Relaxed structures: Mo2ReSSe5

Sheets with different numbers of (001) layers were taken from layered Mo2ReSSe5, stacked as in the bulk. Indices refer to the conventional cell of the ordered crystal (Cm). Each sheet stands free in vacuum, and its atoms and in-plane lattice relaxed.

Mo2ReSSe5 (Cm), relaxed in rVV10:
{"group": "Cm", "cell": {"a": 5.744, "b": 9.942, "c": 6.762, "beta": 105.95}, "sites": [["Mo", "4b", 0.3411, 0.3391, 0.9973], ["Re", "2a", 0.3151, 0, 0.9963], ["S", "2a", 0.4221, 0.5, 0.7542], ["Se", "2a", 0.0877, 0, 0.2719], ["Se", "4b", 0.0821, 0.336, 0.2547], ["Se", "4b", 0.415, 0.1646, 0.7383]]}

A sheet of Mo2ReSSe5 (Cm), 1 layer, relaxed in r2SCAN+D3(BJ):
9
Lattice="5.6676 0.0414 0 -2.7975 4.9292 0 0 0 16.4685" pbc="T T F"
Se 0.006 0.011 6.554
Se 2.801 1.685 6.661
Se 0.059 3.268 6.661
Mo 4.731 1.62 8.285
Re 1.981 3.43 8.287
Mo -0.962 4.907 8.285
S 0.004 0.007 9.821
Se 2.801 1.685 9.919
Se 0.059 3.268 9.919

A sheet of Mo2ReSSe5 (Cm), 1 layer, relaxed in rVV10:
9
Lattice="5.7223 0.0345 0 -2.8308 4.9732 0 0 0 16.4685" pbc="T T F"
Se 0.007 0.013 6.491
Se 2.828 1.693 6.621
Se 0.053 3.296 6.621
Mo 4.786 1.61 8.287
Re 2.005 3.472 8.288
Mo -0.999 4.95 8.287
S 0.004 0.007 9.877
Se 2.828 1.694 9.959
Se 0.053 3.296 9.959

A sheet of Mo2ReSSe5 (Cm), 2 layers, relaxed in r2SCAN+D3(BJ):
18
Lattice="5.6645 0.0146 0 -2.8192 4.9132 0 0 0 22.9656" pbc="T T F"
Se 0.004 0.007 6.578
Se 2.803 1.666 6.7
Se 0.041 3.26 6.7
Mo 4.739 1.576 8.326
Re 1.964 3.402 8.33
Mo -1.005 4.892 8.326
S 0.002 0.003 9.888
Se 2.806 1.664 9.968
Se 0.038 3.262 9.968
Se 1.925 3.334 13.019
Se 1.887 0.064 13.099
Se -0.887 1.666 13.099
Mo 3.807 0.01 14.742
Re 1.012 1.752 14.745
Mo -1.895 3.302 14.742
S 1.92 3.325 16.257
Se 1.888 0.065 16.385
Se -0.888 1.668 16.385

A sheet of Mo2ReSSe5 (Cm), 2 layers, relaxed in rVV10:
18
Lattice="5.7342 -0.0003 0 -2.8669 4.9661 0 0 0 22.9656" pbc="T T F"
Se 2.867 4.965 6.477
Se 2.848 1.675 6.623
Se 0.027 3.304 6.623
Mo 4.819 1.561 8.284
Re 1.978 3.425 8.29
Mo -1.057 4.954 8.284
S 2.865 4.962 9.898
Se 2.851 1.671 9.969
Se 0.022 3.305 9.969
Se 1.939 3.358 12.999
Se 1.916 0.059 13.099
Se -0.907 1.689 13.099
Re 1.023 1.771 14.791
Mo 3.784 3.342 14.786
Mo 1.003 4.948 14.786
S 1.932 3.346 16.349
Se 1.918 0.058 16.466
Se -0.909 1.69 16.466
